Relaxed structures: CsF

In CsF, every Cs atom was replaced by K or Rb. Each began in the structure of CsF, and the atoms and the lattice relaxed within its symmetry.

KF (Fm-3m), relaxed in LDA (GPAW):
{"group": "Fm-3m", "cell": {"a": 5.143}, "sites": [["F", "4b", 0, 0, 0.5], ["K", "4a", 0, 0, 0]]}

KF (Fm-3m), relaxed in AM05 (SIESTA):
{"group": "Fm-3m", "cell": {"a": 5.38}, "sites": [["F", "4b", 0, 0, 0.5], ["K", "4a", 0, 0, 0]]}

RbF (Fm-3m), relaxed in LDA (GPAW):
{"group": "Fm-3m", "cell": {"a": 5.452}, "sites": [["F", "4b", 0, 0, 0.5], ["Rb", "4a", 0, 0, 0]]}

RbF (Fm-3m), relaxed in AM05 (SIESTA):
{"group": "Fm-3m", "cell": {"a": 5.697}, "sites": [["F", "4b", 0, 0, 0.5], ["Rb", "4a", 0, 0, 0]]}

RbF (Fm-3m), held on the lattice of CsF, relaxed in LDA (GPAW):
{"group": "Fm-3m", "cell": {"a": 5.802}, "sites": [["F", "4b", 0, 0, 0.5], ["Rb", "4a", 0, 0, 0]]}

RbF (Fm-3m), held on the lattice of CsF, relaxed in AM05 (SIESTA):
{"group": "Fm-3m", "cell": {"a": 6.038}, "sites": [["F", "4b", 0, 0, 0.5], ["Rb", "4a", 0, 0, 0]]}
